Computed properties of NbMoSe4 (R3m)

NbMoSe4 was modelled from MoSe2 (R3m) by making a 1 + 1 superlattice of Mo and Nb (0001) planes.

How was it computed?
We optimised the atoms and lattice with plane-wave r2SCAN+D3(BJ) in VASP, keeping the symmetry. We then ran the hybrid HSE06+D3(BJ) (VASP) on the result. For comparison we relaxed it with rev-vdW-DF2 (VASP).

Computing times, on virtual CPUs of a shared Intel Xeon server
Method | k-points | One run
r2SCAN+D3(BJ) (VASP) | 12×12×12 | not given
rev-vdW-DF2 (VASP) | 12×12×12 | not given
rSCAN (VASP) | 12×12×12 | not given
TASK (VASP) | 12×12×12 | not given
HSE06+D3(BJ) (VASP) | 12×12×12 | not given
PBEsol+DMFT (w2dynamics) | 12×12×12 | 20 min on 8 CPUs
One run is the wall time to compute the 6-atom cell from scratch, at fixed geometry with those k-points, plus any analysis of its bands, orbitals and charges, which differs between methods. HSE06+D3(BJ) (VASP) takes its exact exchange from every second k-point along each axis. DMFT's k-points and times are for primitive cells, which can have fewer atoms, and one run covers its bands and all the iterations of its loop.

HSE06+D3(BJ) tends to make a metal's bands too wide and its moments too large, so a GGA is often nearer to measurement. The density of states is a broadened average over interpolated bands, and can be 20% or more from the value at the Fermi level itself.

Where are the atoms?
data_NbMoSe4
_symmetry_space_group_name_H-M 'R3m'
_symmetry_Int_Tables_number 160
_cell_length_a 3.383
_cell_length_b 3.383
_cell_length_c 38.225
_cell_angle_alpha 90
_cell_angle_beta 90
_cell_angle_gamma 120
loop_
_atom_site_label
_atom_site_fract_x
_atom_site_fract_y
_atom_site_fract_z
Se1 0 0 0.6224
Se2 0 0 0.1243
Se3 0 0 0.2094
Se4 0 0 0.7106
Nb1 0 0 0.9998
Mo1 0 0 0.5001

What does the calculation predict?
Property | r2SCAN+D3(BJ) | HSE06+D3(BJ) | rev-vdW-DF2
Formation energy (eV/atom) | −0.856 | n/a | −0.769
Volume per atom (Å³) | 21.05 | n/a | 20.95
Density of states within 0.4 eV of E_F (states/eV per atom) | 0.39 | 0.31 | 0.42

It has no band gap in r2SCAN+D3(BJ), and the states at the Fermi level are mainly Nb d and Se p. It has none in HSE06+D3(BJ) either. Dynamical mean-field theory (PBEsol+DMFT in w2dynamics; U = 3.2 eV and J = 0.53 eV on Mo d; U = 3 eV and J = 0.48 eV on Nb d; a static U of 3 eV on Se p) describes the paramagnet at 600 K. Such results depend on U and J, and some true Mott insulators stay metals. The paramagnet is a Fermi liquid. It has a mass enhancement of 1.2 and no large unscreened d moment.